Relaxed structures: YZrIr

One point defect at a time was put into YZrIr: Ir interstitial; N interstitial. The perfect cell has 27 atoms. Its lattice was held, and the atoms relaxed.

YZrIr (P31m), relaxed in r2SCAN (VASP):
{"group": "P31m", "cell": {"a": 7.042, "c": 4.652}, "sites": [["Ir", "1a", 0, 0, 0.0006], ["Ir", "2b", "1/3", "2/3", 0.4989], ["Y", "3c", 0, 0.583, 0.0003], ["Zr", "3c", 0, 0.2567, 0.5002]]}

YZrIr (P31m), relaxed in PBEsol (Quantum ESPRESSO):
{"group": "P31m", "cell": {"a": 6.984, "c": 4.581}, "sites": [["Ir", "1a", 0, 0, 0.9994], ["Ir", "2b", "1/3", "2/3", 0.5011], ["Y", "3c", 0, 0.4178, 0.9997], ["Zr", "3c", 0, 0.7451, 0.4998]]}

A neutral Ir interstitial in YZrIr (P31m), 27-atom cell, relaxed in r2SCAN (VASP):
{"group": "R3", "cell": {"a": 12.198, "c": 13.957}, "sites": [["Ir", "3a", 0, 0, 0.1723], ["Ir", "3a", 0, 0, 0.363], ["Ir", "3a", 0, 0, 0.5535], ["Ir", "3a", 0, 0, 0.8468], ["Ir", "9b", 0.0038, 0.6627, 0.1619], ["Ir", "9b", 0.0145, 0.3442, 0.6813], ["Y", "9b", 0.0504, 0.8632, 0.0116], ["Y", "9b", 0.0662, 0.8703, 0.6794], ["Y", "9b", 0.0788, 0.836, 0.3201], ["Zr", "9b", 0.1678, 0.4187, 0.5134], ["Zr", "9b", 0.1688, 0.419, 0.8433], ["Zr", "9b", 0.1881, 0.4437, 0.1438]]}

A neutral Ir interstitial in YZrIr (P31m), 27-atom cell, relaxed in PBEsol (Quantum ESPRESSO):
{"group": "R3", "cell": {"a": 12.096, "c": 13.743}, "sites": [["Ir", "3a", 0, 0, 0.0305], ["Ir", "3a", 0, 0, 0.2204], ["Ir", "3a", 0, 0, 0.5138], ["Ir", "3a", 0, 0, 0.8378], ["Ir", "9b", 0.0039, 0.6753, 0.1627], ["Ir", "9b", 0.0164, 0.344, 0.346], ["Y", "9b", 0.0496, 0.8626, 0.6782], ["Y", "9b", 0.0647, 0.8681, 0.3454], ["Y", "9b", 0.0785, 0.8364, 0.9873], ["Zr", "9b", 0.1676, 0.4194, 0.1784], ["Zr", "9b", 0.1684, 0.4186, 0.5115], ["Zr", "9b", 0.1846, 0.4418, 0.8118]]}

A neutral N interstitial in YZrIr (P31m), 27-atom cell, relaxed in r2SCAN (VASP):
28
Lattice="7.0424 0 4.6524 -3.5212 6.0989 4.6524 -3.5212 -6.0989 4.6524" pbc="T T T"
Zr 1.785 -0.016 2.227
Zr -0.907 1.538 2.227
Zr -0.913 -1.582 2.302
Y 4.128 -0.01 4.542
Y 1.445 2.504 4.543
Y -2.072 3.57 4.542
Y -2.052 -3.554 4.604
Y 1.481 -2.559 4.599
Ir -0.037 -0.065 4.57
Y -2.956 0.003 4.599
Ir 0.029 -4.158 6.811
Ir -3.615 -2.054 6.811
Ir 3.521 -1.98 6.931
Zr 1.798 0.039 6.906
Zr -0.865 1.577 6.906
Ir 3.549 1.992 6.945
Ir -3.476 2.059 6.931
Ir -0.049 4.07 6.945
Zr -0.945 -1.638 7.001
Y 1.359 -2.512 9.212
N -0.93 -1.61 9.195
Y -2.855 -0.079 9.212
Ir 0.133 0.231 9.236
Y 1.531 2.651 9.222
Zr -0.935 -1.62 11.394
Zr 1.802 0.063 11.551
Zr -0.846 1.592 11.551
Ir -0.004 -0.006 13.884

A neutral N interstitial in YZrIr (P31m), 27-atom cell, relaxed in PBEsol (Quantum ESPRESSO):
28
Lattice="6.9836 0 4.5809 -3.4918 6.048 4.5809 -3.4918 -6.048 4.5809" pbc="T T T"
Zr 1.76 -0.021 2.198
Zr -0.898 1.513 2.198
Zr -0.9 -1.559 2.262
Y -2.035 -3.525 4.527
Y 1.477 -2.545 4.527
Ir -0.041 -0.07 4.508
Y -2.943 0.007 4.527
Y 4.083 -0.003 4.477
Y 1.44 2.493 4.474
Y -2.044 3.535 4.477
Ir 0.019 -4.119 6.705
Ir -3.577 -2.044 6.705
Ir 3.492 -1.971 6.825
Zr 1.772 0.033 6.797
Zr -0.857 1.551 6.797
Ir -3.453 2.039 6.825
Ir 3.516 1.977 6.84
Ir -0.046 4.034 6.84
Zr -0.926 -1.603 6.876
Y 1.353 -2.495 9.069
N -0.912 -1.58 9.057
Y -2.837 -0.075 9.069
Ir 0.134 0.233 9.092
Y 1.521 2.635 9.083
Zr -0.915 -1.585 11.239
Zr 1.779 0.053 11.373
Zr -0.844 1.567 11.373
Ir -0.009 -0.015 13.658
